Relaxed structures: Ti2NbMo3

Biaxial strain was applied to Ti2NbMo3 in the (001) plane. Positive strain is tensile. Indices refer to the conventional cell of the ordered crystal (Cmmm). The atoms and the rest of the lattice relaxed, so that the only stress is the imposed one.

Ti2NbMo3 (Cmmm), relaxed in PBEsol (VASP):
{"group": "Cmmm", "cell": {"a": 3.168, "b": 4.572, "c": 13.006}, "sites": [["Mo", "2a", 0, 0, 0], ["Mo", "4k", 0, 0, 0.3283], ["Nb", "2c", 0, 0.5, 0.5], ["Ti", "4l", 0, 0.5, 0.1628]]}

Ti2NbMo3 (Cmmm), -2.4% biaxial strain in the (001) plane, relaxed in PBEsol (VASP):
{"group": "Cmmm", "cell": {"a": 3.092, "b": 4.462, "c": 13.396}, "sites": [["Mo", "2a", 0, 0, 0], ["Mo", "4k", 0, 0, 0.3282], ["Nb", "2c", 0, 0.5, 0.5], ["Ti", "4l", 0, 0.5, 0.1636]]}

Ti2NbMo3 (Cmmm), -1.2% biaxial strain in the (001) plane, relaxed in PBEsol (VASP):
{"group": "Cmmm", "cell": {"a": 3.13, "b": 4.517, "c": 13.181}, "sites": [["Mo", "2a", 0, 0, 0], ["Mo", "4k", 0, 0, 0.3282], ["Nb", "2c", 0, 0.5, 0.5], ["Ti", "4l", 0, 0.5, 0.1632]]}

Ti2NbMo3 (Cmmm), +1.2% biaxial strain in the (001) plane, relaxed in PBEsol (VASP):
{"group": "Cmmm", "cell": {"a": 3.206, "b": 4.626, "c": 12.829}, "sites": [["Mo", "2a", 0, 0, 0], ["Mo", "4k", 0, 0, 0.3283], ["Nb", "2c", 0, 0.5, 0.5], ["Ti", "4l", 0, 0.5, 0.1624]]}

Ti2NbMo3 (Cmmm), +2.4% biaxial strain in the (001) plane, relaxed in PBEsol (VASP):
{"group": "Cmmm", "cell": {"a": 3.244, "b": 4.681, "c": 12.667}, "sites": [["Mo", "2a", 0, 0, 0], ["Mo", "4k", 0, 0, 0.3283], ["Nb", "2c", 0, 0.5, 0.5], ["Ti", "4l", 0, 0.5, 0.1621]]}

Ti2NbMo3 (Cmmm), +2.4% biaxial strain in the (001) plane, other dimensions held, relaxed in PBEsol (VASP):
{"group": "Cmmm", "cell": {"a": 3.244, "b": 4.681, "c": 13.007}, "sites": [["Mo", "2a", 0, 0, 0], ["Mo", "4k", 0, 0, 0.3291], ["Nb", "2c", 0, 0.5, 0.5], ["Ti", "4l", 0, 0.5, 0.1627]]}
